Relaxed structures: TiWO5

In TiWO5, one Ti atom in 4 was replaced by Hf or Ta. All runs used one cell of 28 atoms, in which the atoms and the lattice relaxed.

TiWO5 (Pmc21), relaxed in PBEsol (VASP):
{"group": "Pmc2_1", "cell": {"a": 3.449, "b": 5.442, "c": 11.937}, "sites": [["O", "2a", 0, 0.1337, 0.7221], ["O", "2a", 0, 0.2737, 0.5029], ["O", "2a", 0, 0.3723, 0.2699], ["O", "2b", 0.5, 0.0066, 0.8825], ["O", "2b", 0.5, 0.4673, 0.1168], ["Ti", "2a", 0, 0.109, 0.3613], ["W", "2a", 0, 0.4057, 0.6444]]}

Hf substituting for Ti in TiWO5 (Pmc21), 1 in 4, relaxed in PBEsol (VASP):
28
Lattice="-3.4926 5.4865 -0.0258 -3.4926 -5.4865 0.0258 3.4926 -0.0548 12.0509" pbc="T T T"
O -1.746 -1.599 0.021
O -5.239 -1.523 0.105
O -3.5 -2.866 1.485
O -3.485 2.621 1.459
W -1.746 -2.208 1.756
W -1.746 3.27 1.787
O -1.746 -0.702 2.637
O -5.239 -0.718 2.704
O -1.746 -3.417 3.25
O -1.746 2.073 3.279
Ti -5.239 0.634 4.321
Ti -1.746 0.617 4.342
O -3.492 0.021 4.545
O -0.001 0.021 4.545
O -1.746 -3.995 6.036
O -1.746 1.463 6.054
O 0.001 2.785 7.443
O -0.001 -2.702 7.469
W -1.746 -3.376 7.772
W -1.746 2.165 7.756
O 1.746 0.596 8.611
O -1.746 0.666 8.674
O -1.746 3.379 9.23
O -1.746 -2.193 9.262
Ti 1.746 -0.678 10.406
Hf -1.746 -0.629 10.392
O -3.595 0.047 10.673
O 0.102 0.047 10.673

Ta substituting for Ti in TiWO5 (Pmc21), 1 in 4, relaxed in PBEsol (VASP):
28
Lattice="-3.4865 5.5464 0.0113 -3.4865 -5.5464 -0.0113 3.4865 0.0243 11.8197" pbc="T T T"
O -5.23 -1.503 0.027
O -1.743 -1.499 0.007
O -3.493 -2.919 1.332
O -3.48 2.627 1.344
W -1.743 -2.294 1.696
W -1.743 3.212 1.761
O -5.23 -0.87 2.699
O -1.743 -0.864 2.698
O -1.743 -3.611 3.093
O -1.743 1.957 3.17
Ti -5.23 0.533 4.244
Ti -1.743 0.539 4.31
O -3.487 -0.049 4.545
O 0.001 -0.049 4.545
O -1.743 -4.057 5.903
O -1.743 1.494 5.972
O -0.007 -2.585 7.259
O 0.007 2.961 7.271
W -1.743 -3.269 7.537
W -1.743 2.333 7.606
O -1.743 0.901 8.634
O 1.743 0.874 8.585
O -1.743 -1.942 9.029
O -1.743 3.643 9.04
Ta -1.743 -0.533 10.202
Ti 1.743 -0.541 10.201
O -3.504 0.142 10.468
O 0.017 0.142 10.468
